Cubic KYHfTiO6 from first principles

KYHfTiO6 was built from KLaZrTiO6 (F-43m) by replacing Zr by Hf, then replacing La by Y.

Method
The geometry is from r2SCAN (our DFT code, 500 eV cutoff) under symmetry constraints. Single-point runs followed with G0W0@PBE (VASP). Values from PBEsol (our DFT code) follow a separate relaxation.

Computing times, on virtual CPUs of a shared Intel Xeon server
Method | k-points | One run
r2SCAN (our DFT code) | 7×7×7 | 79 s on 1 CPU
r2SCAN (VASP) | 7×7×7 | not given
PBEsol (our DFT code) | 7×7×7 | 56 s on 1 CPU
r2SCAN (our DFT code, second run) | 7×7×7 | 46 s on 1 CPU
TASK (VASP) | 7×7×7 | not given
HSE06 (our DFT code) | 7×7×7 | 3.1 min on 6 CPUs
G0W0@PBE (VASP) | 4×4×4 | not given
QSGW (VASP) | 2×2×2 | not given
One run is the wall time to compute the 10-atom cell from scratch, at fixed geometry with those k-points, plus any analysis of its bands, orbitals and charges, which differs between methods.

A machine-learned potential finds that this structure, once disturbed, distorts and gains at least 147 meV per atom. The G0W0@PBE gap is rough, as its basis and k-mesh aren't fully converged.

Properties
Property | Method and value
Band gap (eV) | r2SCAN gives 2.75, G0W0@PBE gives 3.79, PBEsol gives 2.25
Formation energy (eV/atom) | r2SCAN gives −3.232, PBEsol gives −3.015
Volume per atom (Å³) | r2SCAN gives 12.53, PBEsol gives 12.42
Harmonic-mean electron mass (m_e) | r2SCAN gives 0.551, PBEsol gives 0.500

In r2SCAN the gap is direct; the valence edge is mainly O p; the conduction edge is mainly Ti d and Y d. QSGW tends to overestimate gaps. The self-consistent QSGW in the program VASP gives a band gap of 4.86 eV.

Stability
At 0 K, PBEsol finds it unstable, with imaginary vibration at the zone centre (down to 285i cm⁻¹).

Structure
data_KYHfTiO6
_symmetry_space_group_name_H-M 'F-43m'
_symmetry_Int_Tables_number 216
_cell_length_a 7.943
_cell_length_b 7.943
_cell_length_c 7.943
_cell_angle_alpha 90
_cell_angle_beta 90
_cell_angle_gamma 90
loop_
_atom_site_label
_atom_site_fract_x
_atom_site_fract_y
_atom_site_fract_z
O1 0 0 0.2433
K1 0.25 0.25 0.75
Ti1 0 0 0
Hf1 0 0 0.5
Y1 0.25 0.25 0.25